Relaxed structures: LaSi2NbO8

Biaxial strain was applied to LaSi2NbO8 in the (001) plane. Positive strain is tensile. The atoms and the rest of the lattice relaxed, so that the only stress is the imposed one.

LaSi2NbO8 (I-4m2), +0.75% biaxial strain in the (001) plane, relaxed in PBE (VASP):
{"group": "I-4m2", "cell": {"a": 6.998, "c": 6.006}, "sites": [["La", "2a", 0, 0, 0], ["Nb", "2c", 0, 0.5, 0.25], ["O", "8i", 0, 0.1956, 0.341], ["O", "8i", 0, 0.3348, 0.9447], ["Si", "2b", 0, 0, 0.5], ["Si", "2d", 0, 0.5, 0.75]]}

LaSi2NbO8 (I-4m2), +1.5% biaxial strain in the (001) plane, relaxed in PBE (VASP):
{"group": "I-4m2", "cell": {"a": 7.05, "c": 5.984}, "sites": [["La", "2a", 0, 0, 0], ["Nb", "2c", 0, 0.5, 0.25], ["O", "8i", 0, 0.1946, 0.3409], ["O", "8i", 0, 0.3355, 0.9456], ["Si", "2b", 0, 0, 0.5], ["Si", "2d", 0, 0.5, 0.75]]}

LaSi2NbO8 (I-4m2), +2.25% biaxial strain in the (001) plane, relaxed in PBE (VASP):
{"group": "I-4m2", "cell": {"a": 7.102, "c": 5.962}, "sites": [["La", "2a", 0, 0, 0], ["Nb", "2c", 0, 0.5, 0.25], ["O", "8i", 0, 0.1936, 0.3408], ["O", "8i", 0, 0.3363, 0.9464], ["Si", "2b", 0, 0, 0.5], ["Si", "2d", 0, 0.5, 0.75]]}

LaSi2NbO8 (I-4m2), +2.25% biaxial strain in the (001) plane, other dimensions held, relaxed in PBE (VASP):
{"group": "I-4m2", "cell": {"a": 7.102, "c": 6.031}, "sites": [["La", "2a", 0, 0, 0], ["Nb", "2c", 0, 0.5, 0.25], ["O", "8i", 0, 0.1931, 0.3402], ["O", "8i", 0, 0.3366, 0.946], ["Si", "2b", 0, 0, 0.5], ["Si", "2d", 0, 0.5, 0.75]]}
